Relaxed structures: KSnF3

The amount of O in KSnF3 was varied, by putting it in place of one F atom in cells of 20 and 10 atoms. In each cell the atoms and the lattice relaxed.

O substituting for F in KSnF3 (R-3), 8.33% O, spin-polarized, relaxed in HSE06:
20
Lattice="-6.502 -0.2425 -0.0381 3.4645 5.9342 -0.0201 3.2609 2.1256 -10.4391" pbc="T T T"
Sn 3.641 6.041 -10.105
O -0.987 5.348 -9.461
F -0.428 2.404 -9.42
F 1.704 4.155 -9.236
K -3.161 1.81 -8.562
K 0 4.012 -7.143
F -2.299 3.111 -6.257
F 0.868 6.341 -6.265
F 1.67 2.251 -6.217
Sn 3.411 5.938 -5.744
Sn -3.263 1.865 -4.904
F 2.398 4.687 -4.404
F -1.503 5.428 -4.422
F -0.623 1.489 -4.35
K 0.149 3.794 -3.267
K 3.433 5.962 -2.153
F 1.216 5.004 -1.157
F 0.541 2.316 -0.961
F -1.415 4.233 -0.743
Sn -3.116 1.986 -0.205

O substituting for F in KSnF3 (R-3), 8.33% O, spin-polarized, relaxed in PBEsol:
20
Lattice="-6.3635 -0.1364 -0.0522 3.3003 5.7676 0.0168 3.1385 1.9854 -10.154" pbc="T T T"
Sn 3.407 5.795 -9.703
F -0.474 2.274 -9.093
O -1.045 5.211 -9.115
F 1.68 4.064 -8.97
K -3.128 1.806 -8.373
K -0.023 3.889 -6.9
F 1.56 2.045 -6.079
F -2.343 3.145 -6.124
F 0.801 6.198 -6.105
Sn 3.242 5.763 -5.675
Sn -3.233 1.846 -4.728
F -0.671 1.481 -4.273
F 2.244 4.481 -4.282
F -1.515 5.395 -4.323
K 0.028 3.718 -3.115
K 3.263 5.782 -2.11
F 1.087 4.931 -1.071
F 0.521 2.225 -0.908
F -1.558 4.082 -0.718
Sn -3.087 2.034 -0.231

O substituting for F in KSnF3 (R-3), 8.33% O, spin-polarized, relaxed in r2SCAN:
20
Lattice="-6.4332 -0.2056 -0.0942 3.3981 5.8145 0.0373 3.1254 2.0257 -10.0116" pbc="T T T"
Sn 3.473 5.858 -9.528
F -0.457 2.309 -8.993
O -1.05 5.21 -9.018
F 1.629 4.074 -8.813
K -3.158 1.782 -8.358
K -0.064 3.909 -6.749
F -2.403 3.082 -6.069
F 1.582 2.095 -5.987
F 0.818 6.226 -6.021
Sn 3.275 5.805 -5.641
Sn -3.309 1.818 -4.696
F -1.56 5.296 -4.367
F -0.667 1.476 -4.274
F 2.251 4.565 -4.272
K 0.043 3.714 -3.077
K 3.341 5.823 -2.068
F 1.174 4.892 -1.051
F 0.492 2.226 -0.833
F -1.462 4.182 -0.637
Sn -3.046 2.003 -0.233

O substituting for F in KSnF3 (R-3), 16.7% O, spin-polarized, relaxed in HSE06:
10
Lattice="3.3348 2.1524 5.4109 -3.0911 1.671 5.4377 -0.2993 -3.7787 5.4091" pbc="T T T"
K 0.194 -0.188 1.846
F 0.862 1.098 4.072
F 0.272 -1.501 4.388
F -1.817 0.303 4.947
Sn 0.191 0.099 5.693
O 2.085 -0.242 6.335
F -0.203 2.219 6.372
Sn 0.174 0.275 10.584
F 1.58 0.179 12.112
K -0.226 0.089 14.092

O substituting for F in KSnF3 (R-3), 16.7% O, spin-polarized, relaxed in PBEsol:
10
Lattice="3.2482 2.0539 5.3397 -3.0208 1.7157 5.3223 -0.1759 -3.7668 5.3277" pbc="T T T"
K 0.173 -0.159 1.841
F 0.872 1.114 4.05
F 0.387 -1.517 4.284
F -1.794 0.257 4.758
Sn 0.184 0.045 5.653
O 2.082 -0.325 6.316
F -0.257 2.19 6.344
F -1.536 -1.881 6.504
Sn 0.182 0.23 10.365
K -0.086 0.058 13.844

O substituting for F in KSnF3 (R-3), 16.7% O, spin-polarized, relaxed in r2SCAN:
10
Lattice="3.3714 2.1348 5.2902 -3.0336 1.7066 5.2405 -0.2104 -3.6877 5.2077" pbc="T T T"
K 0.214 -0.145 1.786
F 0.894 1.127 3.965
F 0.373 -1.487 4.292
F -1.716 0.323 4.741
Sn 0.241 0.115 5.593
O 2.172 -0.182 6.165
Sn 0.264 0.354 10.17
F -0.415 -1.436 11.405
F 1.702 0.221 11.677
K -0.058 0.172 13.658
